Relaxed structures: V7Co

Films of V7Co with (100) faces were cut to different thicknesses. Each has the bulk's composition, and bare surfaces. Indices refer to the conventional cell of the ordered crystal (I4/mmm). On the cubic axes of the simpler crystal in which V and Co aren't told apart, (100) is of the type {110}. The in-plane lattice was held at the bulk's, and all atoms relaxed.

The (100) surface of V7Co (I4/mmm), 4.1 Å film, relaxed in r2SCAN:
16
Lattice="11.7958 0 0 0 4.1495 0 0 0 15.0618" pbc="T T F"
V 5.898 2.075 6.365
V 4.354 0 6.459
V 7.442 0 6.459
V 2.949 2.075 6.612
V 8.847 2.075 6.612
V 1.36 0 6.687
V 10.436 0 6.687
Co 0 2.075 6.899
Co 5.898 0 8.163
V 4.538 2.075 8.375
V 7.258 2.075 8.375
V 2.949 0 8.45
V 8.847 0 8.45
V 1.544 2.075 8.603
V 10.252 2.075 8.603
V 0 0 8.697

The (100) surface of V7Co (I4/mmm), 4.1 Å film, relaxed in PBEsol:
16
Lattice="11.6984 0 0 0 4.1236 0 0 0 15.0618" pbc="T T F"
V 5.849 2.062 6.402
V 4.313 0 6.484
V 7.385 0 6.484
V 2.906 2.062 6.611
V 8.792 2.062 6.611
V 1.355 0 6.681
V 10.343 0 6.681
Co 0 2.062 6.861
Co 5.849 0 8.201
V 4.494 2.062 8.381
V 7.204 2.062 8.381
V 2.943 0 8.451
V 8.755 0 8.451
V 1.536 2.062 8.577
V 10.162 2.062 8.577
V 0 0 8.66

The (100) surface of V7Co (I4/mmm), 6.2 Å film, relaxed in r2SCAN:
24
Lattice="11.7958 0 0 0 4.1495 0 0 0 17.1236" pbc="T T F"
V 1.403 0 6.539
V 4.419 0 6.519
V 7.377 0 6.519
V 10.393 0 6.539
V 3.002 2.075 6.525
V 5.898 2.075 6.503
V 8.794 2.075 6.525
Co 0 2.075 6.732
V 0 0 8.562
V 2.92 0 8.562
Co 5.898 0 8.562
V 8.876 0 8.562
V 1.511 2.075 8.562
V 4.44 2.075 8.562
V 7.356 2.075 8.562
V 10.284 2.075 8.562
Co 0 2.075 10.391
V 1.403 0 10.584
V 4.419 0 10.604
V 7.377 0 10.604
V 10.393 0 10.584
V 3.002 2.075 10.599
V 5.898 2.075 10.621
V 8.794 2.075 10.599

The (100) surface of V7Co (I4/mmm), 6.2 Å film, relaxed in PBEsol:
24
Lattice="11.6984 0 0 0 4.1236 0 0 0 17.1236" pbc="T T F"
V 4.38 0 6.534
V 7.318 0 6.534
V 2.977 2.062 6.529
V 5.849 2.062 6.513
V 8.722 2.062 6.529
V 1.404 0 6.554
V 10.295 0 6.554
Co 0 2.062 6.733
V 0 0 8.562
V 2.9 0 8.562
Co 5.849 0 8.562
V 8.799 0 8.562
V 1.5 2.062 8.562
V 4.406 2.062 8.562
V 7.293 2.062 8.562
V 10.198 2.062 8.562
Co 0 2.062 10.391
V 1.404 0 10.569
V 4.38 0 10.59
V 7.318 0 10.59
V 10.295 0 10.569
V 2.977 2.062 10.594
V 5.849 2.062 10.611
V 8.722 2.062 10.594

The (100) surface of V7Co (I4/mmm), 8.2 Å film, relaxed in r2SCAN:
32
Lattice="11.7958 0 0 0 4.1495 0 0 0 19.1855" pbc="T T F"
V 4.415 0 6.51
V 7.381 0 6.51
V 5.898 2.075 6.452
V 1.389 0 6.582
V 10.407 0 6.582
V 2.977 2.075 6.555
V 8.819 2.075 6.555
Co 0 2.075 6.754
V 2.922 0 8.545
Co 5.898 0 8.48
V 8.873 0 8.545
V 4.434 2.075 8.51
V 7.362 2.075 8.51
V 0 0 8.619
V 1.488 2.075 8.561
V 10.308 2.075 8.561
V 4.41 0 10.624
V 7.386 0 10.624
V 2.976 2.075 10.641
V 5.898 2.075 10.566
V 8.82 2.075 10.641
V 1.464 0 10.676
V 10.332 0 10.676
Co 0 2.075 10.705
Co 5.898 0 12.431
V 2.921 0 12.631
V 8.875 0 12.631
V 4.509 2.075 12.604
V 7.287 2.075 12.604
V 0 0 12.734
V 1.483 2.075 12.676
V 10.313 2.075 12.676

The (100) surface of V7Co (I4/mmm), 8.2 Å film, relaxed in PBEsol:
32
Lattice="11.6984 0 0 0 4.1236 0 0 0 19.1855" pbc="T T F"
V 4.381 0 6.531
V 7.318 0 6.531
V 5.849 2.062 6.485
V 1.387 0 6.596
V 10.311 0 6.596
V 2.951 2.062 6.564
V 8.748 2.062 6.564
Co 0 2.062 6.753
Co 5.849 0 8.497
V 4.393 2.062 8.523
V 7.305 2.062 8.523
V 0 0 8.614
V 2.903 0 8.552
V 8.796 0 8.552
V 1.479 2.062 8.562
V 10.22 2.062 8.562
V 4.37 0 10.623
V 7.328 0 10.623
V 2.947 2.062 10.633
V 5.849 2.062 10.571
V 8.752 2.062 10.633
V 1.456 0 10.663
V 10.243 0 10.663
Co 0 2.062 10.689
Co 5.849 0 12.433
V 2.898 0 12.621
V 8.8 0 12.621
V 4.462 2.062 12.589
V 7.237 2.062 12.589
V 0 0 12.701
V 1.469 2.062 12.654
V 10.23 2.062 12.654

The (100) surface of V7Co (I4/mmm), 10.3 Å film, relaxed in r2SCAN:
40
Lattice="11.7958 0 0 0 4.1495 0 0 0 21.2473" pbc="T T F"
V 4.42 0 6.51
V 7.375 0 6.51
V 5.898 2.075 6.47
V 1.395 0 6.56
V 10.401 0 6.56
V 2.994 2.075 6.56
V 8.802 2.075 6.56
Co 0 2.075 6.726
V 2.925 0 8.536
Co 5.898 0 8.501
V 8.871 0 8.536
V 1.488 2.075 8.544
V 4.444 2.075 8.538
V 7.352 2.075 8.538
V 10.308 2.075 8.544
V 0 0 8.567
V 1.475 0 10.624
V 4.429 0 10.624
V 7.367 0 10.624
V 10.321 0 10.624
Co 0 2.075 10.624
V 3.001 2.075 10.624
V 5.898 2.075 10.624
V 8.795 2.075 10.624
V 0 0 12.68
V 2.925 0 12.712
Co 5.898 0 12.747
V 8.871 0 12.712
V 1.488 2.075 12.703
V 4.444 2.075 12.71
V 7.352 2.075 12.71
V 10.308 2.075 12.703
Co 0 2.075 14.522
V 1.395 0 14.687
V 4.42 0 14.738
V 7.375 0 14.738
V 10.401 0 14.687
V 2.994 2.075 14.688
V 8.802 2.075 14.688
V 5.898 2.075 14.778

The (100) surface of V7Co (I4/mmm), 10.3 Å film, relaxed in PBEsol:
40
Lattice="11.6984 0 0 0 4.1236 0 0 0 21.2473" pbc="T T F"
V 4.383 0 6.532
V 7.316 0 6.532
V 5.849 2.062 6.505
V 1.396 0 6.585
V 10.303 0 6.585
V 2.968 2.062 6.574
V 8.73 2.062 6.574
Co 0 2.062 6.737
V 2.903 0 8.548
Co 5.849 0 8.523
V 8.795 0 8.548
V 0 0 8.577
V 1.478 2.062 8.557
V 4.404 2.062 8.554
V 7.294 2.062 8.554
V 10.22 2.062 8.557
V 1.465 0 10.624
V 4.387 0 10.624
V 7.311 0 10.624
V 10.234 0 10.624
Co 0 2.062 10.624
V 2.973 2.062 10.624
V 5.849 2.062 10.624
V 8.726 2.062 10.624
V 0 0 12.67
V 2.903 0 12.699
Co 5.849 0 12.725
V 8.795 0 12.699
V 1.478 2.062 12.69
V 4.404 2.062 12.694
V 7.294 2.062 12.694
V 10.22 2.062 12.69
Co 0 2.062 14.51
V 1.396 0 14.663
V 4.383 0 14.715
V 7.316 0 14.715
V 10.303 0 14.663
V 2.968 2.062 14.673
V 5.849 2.062 14.742
V 8.73 2.062 14.673
